Relaxed structures: Cu2O

A uniaxial stress strained Cu2O along [001]. Positive strain is tensile. The atoms and the rest of the lattice relaxed, so that the only stress is the imposed one.

Cu2O (Pn-3m), relaxed in PBEsol (VASP):
{"group": "Pn-3m", "origin": 2, "cell": {"a": 4.232}, "sites": [["Cu", "4c", 0, 0, 0.5], ["O", "2a", 0.25, 0.25, 0.25]]}

Cu2O (Pn-3m), relaxed in PBE+D3(BJ) (CP2K):
{"group": "Pn-3m", "origin": 2, "cell": {"a": 4.287}, "sites": [["Cu", "4c", 0, 0, 0.5], ["O", "2a", 0.25, 0.25, 0.25]]}

Cu2O (Pn-3m), +0.5% uniaxial strain along [001], relaxed in PBEsol (VASP):
{"group": "P4_2/nnm", "origin": 2, "cell": {"a": 4.222, "c": 4.253}, "sites": [["Cu", "4f", 0, 0, 0], ["O", "2b", 0.25, 0.75, 0.75]]}

Cu2O (Pn-3m), +0.5% uniaxial strain along [001], relaxed in r2SCAN (VASP):
{"group": "P4_2/nnm", "origin": 2, "cell": {"a": 4.249, "c": 4.279}, "sites": [["Cu", "4f", 0, 0, 0], ["O", "2b", 0.25, 0.75, 0.75]]}

Cu2O (Pn-3m), +0.5% uniaxial strain along [001], relaxed in PBE+D3(BJ) (CP2K):
{"group": "P4_2/nnm", "origin": 2, "cell": {"a": 4.277, "c": 4.308}, "sites": [["Cu", "4f", 0, 0, 0], ["O", "2b", 0.25, 0.75, 0.75]]}

Cu2O (Pn-3m), +1% uniaxial strain along [001], relaxed in PBEsol (VASP):
{"group": "P4_2/nnm", "origin": 2, "cell": {"a": 4.212, "c": 4.274}, "sites": [["Cu", "4f", 0, 0, 0], ["O", "2b", 0.25, 0.75, 0.75]]}

Cu2O (Pn-3m), +1% uniaxial strain along [001], relaxed in r2SCAN (VASP):
{"group": "P4_2/nnm", "origin": 2, "cell": {"a": 4.241, "c": 4.3}, "sites": [["Cu", "4f", 0, 0, 0], ["O", "2b", 0.25, 0.75, 0.75]]}

Cu2O (Pn-3m), +1% uniaxial strain along [001], relaxed in PBE+D3(BJ) (CP2K):
{"group": "P4_2/nnm", "origin": 2, "cell": {"a": 4.266, "c": 4.329}, "sites": [["Cu", "4f", 0, 0, 0], ["O", "2b", 0.25, 0.75, 0.75]]}

Cu2O (Pn-3m), +1.5% uniaxial strain along [001], relaxed in PBEsol (VASP):
{"group": "P4_2/nnm", "origin": 2, "cell": {"a": 4.202, "c": 4.296}, "sites": [["Cu", "4f", 0, 0, 0], ["O", "2b", 0.25, 0.75, 0.75]]}

Cu2O (Pn-3m), +1.5% uniaxial strain along [001], relaxed in PBE+D3 (Quantum ESPRESSO) (doubtful):
{"group": "P4_2/nnm", "origin": 2, "cell": {"a": 4.227, "c": 4.321}, "sites": [["Cu", "4f", 0, 0, 0], ["O", "2b", 0.25, 0.75, 0.75]]}

Cu2O (Pn-3m), +1.5% uniaxial strain along [001], relaxed in r2SCAN (VASP):
{"group": "P4_2/nnm", "origin": 2, "cell": {"a": 4.23, "c": 4.321}, "sites": [["Cu", "4f", 0, 0, 0], ["O", "2b", 0.25, 0.75, 0.75]]}

Cu2O (Pn-3m), +1.5% uniaxial strain along [001], relaxed in PBE+D3(BJ) (CP2K):
{"group": "P4_2/nnm", "origin": 2, "cell": {"a": 4.256, "c": 4.351}, "sites": [["Cu", "4f", 0, 0, 0], ["O", "2b", 0.25, 0.75, 0.75]]}

Cu2O (Pn-3m), +1.5% uniaxial strain along [001], other dimensions held, relaxed in PBEsol (VASP):
{"group": "P4_2/nnm", "origin": 2, "cell": {"a": 4.232, "c": 4.296}, "sites": [["Cu", "4f", 0, 0, 0], ["O", "2b", 0.25, 0.75, 0.75]]}

Cu2O (Pn-3m), +1.5% uniaxial strain along [001], other dimensions held, relaxed in r2SCAN (VASP):
{"group": "P4_2/nnm", "origin": 2, "cell": {"a": 4.258, "c": 4.321}, "sites": [["Cu", "4f", 0, 0, 0], ["O", "2b", 0.25, 0.75, 0.75]]}

Cu2O (Pn-3m), +1.5% uniaxial strain along [001], other dimensions held, relaxed in PBE+D3(BJ) (CP2K):
{"group": "P4_2/nnm", "origin": 2, "cell": {"a": 4.286, "c": 4.351}, "sites": [["Cu", "4f", 0, 0, 0], ["O", "2b", 0.25, 0.75, 0.75]]}
